Crystal record: NiNbS4 (P-6m2)

NiNbS4 was built from FeNbS4 (P-6m2; itself made from MoS2 by substitution) by replacing Fe by Ni.

How was it computed?
PBE+D3(BJ): plane-wave DFT (GPAW), gave the structure

Computing times, on virtual CPUs of a shared server
Method | k-points | One run
PBE+D3(BJ) (GPAW) | 13×13×3 | 2.5 min on 2 CPUs
r2SCAN+rVV10 (VASP) | 13×13×3 | not given
One run is the wall time to compute the 6-atom cell from scratch, at fixed geometry with those k-points, plus any analysis of its bands, orbitals and charges, which differs between methods.

A machine-learned potential finds that this structure, once disturbed, distorts and gains at least 17 meV per atom. The density of states is a broadened average over interpolated bands, and can be 20% or more from the value at the Fermi level itself. The properties listed below are for a state with no moment on Ni. The formation energy's elemental references include the S8 molecule.

Where are the atoms?
The crystal is hexagonal (P-6m2). Its primitive cell in JSON:
{"lattice_angstrom": [[2.912, 1.6812, 0.0], [-2.912, 1.6812, 0.0], [0.0, 0.0, 10.7595]], "species": ["S", "S", "S", "S", "Ni", "Nb"], "fractional": [[0.6667, 0.3333, 0.357], [0.3333, 0.6667, 0.104], [0.6667, 0.3333, 0.643], [0.3333, 0.6667, 0.896], [0.6667, 0.3333, 0.0], [0.3333, 0.6667, 0.5]]}

What does the calculation predict?
Formation energy (eV/atom): PBE+D3(BJ) gives −0.709
Volume per atom (Å³): PBE+D3(BJ) gives 17.56
Density of states at E_F (states/eV per atom): PBE+D3(BJ) gives 0.54

It has no band gap in PBE+D3(BJ), and the states at the Fermi level are mainly Nb d, Ni d and S p.